Relaxed structures: Cu2GeSe3

Biaxial strain was applied to Cu2GeSe3 in the (001) plane. Positive strain is tensile. The atoms and the rest of the lattice relaxed, so that the only stress is the imposed one.

Cu2GeSe3 (Imm2), relaxed in BEEF-vdW (VASP):
{"group": "Imm2", "cell": {"a": 4.08, "b": 11.972, "c": 5.654}, "sites": [["Cu", "4d", 0, 0.3322, 0.0012], ["Ge", "2a", 0, 0, 0.9721], ["Se", "2b", 0, 0.5, 0.7439], ["Se", "4d", 0, 0.1696, 0.737]]}

Cu2GeSe3 (Imm2), -1% biaxial strain in the (001) plane, relaxed in PBEsol (our DFT code):
{"group": "Imm2", "cell": {"a": 3.934, "b": 11.541, "c": 5.553}, "sites": [["Cu", "4d", 0, 0.3332, 0.9991], ["Ge", "2a", 0, 0, 0.0282], ["Se", "2b", 0, 0.5, 0.2515], ["Se", "4d", 0, 0.1723, 0.2648]]}

Cu2GeSe3 (Imm2), -1% biaxial strain in the (001) plane, relaxed in BEEF-vdW (VASP):
{"group": "Imm2", "cell": {"a": 4.039, "b": 11.853, "c": 5.724}, "sites": [["Cu", "4d", 0, 0.3329, 0.9987], ["Ge", "2a", 0, 0, 0.0286], ["Se", "2b", 0, 0.5, 0.2573], ["Se", "4d", 0, 0.1702, 0.2622]]}

Cu2GeSe3 (Imm2), -1% biaxial strain in the (001) plane, relaxed in HSE06 (our DFT code):
{"group": "Imm2", "cell": {"a": 3.917, "b": 11.667, "c": 5.692}, "sites": [["Cu", "4d", 0, 0.3344, 0.9995], ["Ge", "2a", 0, 0, 0.0337], ["Se", "2b", 0, 0.5, 0.2641], ["Se", "4d", 0, 0.1686, 0.2554]]}

Cu2GeSe3 (Imm2), -0.5% biaxial strain in the (001) plane, relaxed in PBEsol (our DFT code):
{"group": "Imm2", "cell": {"a": 3.954, "b": 11.599, "c": 5.517}, "sites": [["Cu", "4d", 0, 0.333, 0.0008], ["Ge", "2a", 0, 0, 0.9721], ["Se", "2b", 0, 0.5, 0.7491], ["Se", "4d", 0, 0.172, 0.7348]]}

Cu2GeSe3 (Imm2), -0.5% biaxial strain in the (001) plane, relaxed in BEEF-vdW (VASP):
{"group": "Imm2", "cell": {"a": 4.06, "b": 11.913, "c": 5.689}, "sites": [["Cu", "4d", 0, 0.3326, 0.0013], ["Ge", "2a", 0, 0, 0.9717], ["Se", "2b", 0, 0.5, 0.7433], ["Se", "4d", 0, 0.1699, 0.7374]]}

Cu2GeSe3 (Imm2), -0.5% biaxial strain in the (001) plane, relaxed in HSE06 (our DFT code):
{"group": "Imm2", "cell": {"a": 3.937, "b": 11.726, "c": 5.659}, "sites": [["Cu", "4d", 0, 0.3341, 0.0005], ["Ge", "2a", 0, 0, 0.9664], ["Se", "2b", 0, 0.5, 0.7365], ["Se", "4d", 0, 0.1683, 0.7442]]}

Cu2GeSe3 (Imm2), +0.5% biaxial strain in the (001) plane, relaxed in PBEsol (our DFT code):
{"group": "Imm2", "cell": {"a": 3.993, "b": 11.716, "c": 5.445}, "sites": [["Cu", "4d", 0, 0.3326, 0.0007], ["Ge", "2a", 0, 0, 0.9727], ["Se", "2b", 0, 0.5, 0.7501], ["Se", "4d", 0, 0.1715, 0.734]]}

Cu2GeSe3 (Imm2), +0.5% biaxial strain in the (001) plane, relaxed in BEEF-vdW (VASP):
{"group": "Imm2", "cell": {"a": 4.1, "b": 12.032, "c": 5.619}, "sites": [["Cu", "4d", 0, 0.332, 0.0011], ["Ge", "2a", 0, 0, 0.9725], ["Se", "2b", 0, 0.5, 0.7445], ["Se", "4d", 0, 0.1693, 0.7366]]}

Cu2GeSe3 (Imm2), +0.5% biaxial strain in the (001) plane, relaxed in HSE06 (our DFT code):
{"group": "Imm2", "cell": {"a": 3.976, "b": 11.843, "c": 5.592}, "sites": [["Cu", "4d", 0, 0.3334, 0.9994], ["Ge", "2a", 0, 0, 0.0334], ["Se", "2b", 0, 0.5, 0.2624], ["Se", "4d", 0, 0.1677, 0.2565]]}

Cu2GeSe3 (Imm2), +1% biaxial strain in the (001) plane, relaxed in PBEsol (our DFT code):
{"group": "Imm2", "cell": {"a": 4.013, "b": 11.774, "c": 5.409}, "sites": [["Cu", "4d", 0, 0.3324, 0.0007], ["Ge", "2a", 0, 0, 0.9731], ["Se", "2b", 0, 0.5, 0.7506], ["Se", "4d", 0, 0.1713, 0.7336]]}

Cu2GeSe3 (Imm2), +1% biaxial strain in the (001) plane, relaxed in BEEF-vdW (VASP):
{"group": "Imm2", "cell": {"a": 4.121, "b": 12.092, "c": 5.584}, "sites": [["Cu", "4d", 0, 0.3318, 0.0011], ["Ge", "2a", 0, 0, 0.9729], ["Se", "2b", 0, 0.5, 0.745], ["Se", "4d", 0, 0.1691, 0.7361]]}

Cu2GeSe3 (Imm2), +1% biaxial strain in the (001) plane, relaxed in HSE06 (our DFT code):
{"group": "Imm2", "cell": {"a": 3.996, "b": 11.902, "c": 5.559}, "sites": [["Cu", "4d", 0, 0.3332, 0.0007], ["Ge", "2a", 0, 0, 0.9667], ["Se", "2b", 0, 0.5, 0.7381], ["Se", "4d", 0, 0.1674, 0.7431]]}

Cu2GeSe3 (Imm2), +1% biaxial strain in the (001) plane, other dimensions held, relaxed in PBEsol (our DFT code):
{"group": "Imm2", "cell": {"a": 4.013, "b": 11.774, "c": 5.481}, "sites": [["Cu", "4d", 0, 0.3325, 0.9994], ["Ge", "2a", 0, 0, 0.0272], ["Se", "2b", 0, 0.5, 0.25], ["Se", "4d", 0, 0.1713, 0.2658]]}

Cu2GeSe3 (Imm2), +1% biaxial strain in the (001) plane, other dimensions held, relaxed in BEEF-vdW (VASP):
{"group": "Imm2", "cell": {"a": 4.121, "b": 12.092, "c": 5.654}, "sites": [["Cu", "4d", 0, 0.3319, 0.0012], ["Ge", "2a", 0, 0, 0.9724], ["Se", "2b", 0, 0.5, 0.7439], ["Se", "4d", 0, 0.1691, 0.7368]]}

Cu2GeSe3 (Imm2), +1% biaxial strain in the (001) plane, other dimensions held, relaxed in HSE06 (our DFT code):
{"group": "Imm2", "cell": {"a": 3.996, "b": 11.902, "c": 5.625}, "sites": [["Cu", "4d", 0, 0.3333, 0.999], ["Ge", "2a", 0, 0, 0.0337], ["Se", "2b", 0, 0.5, 0.2634], ["Se", "4d", 0, 0.1673, 0.2562]]}
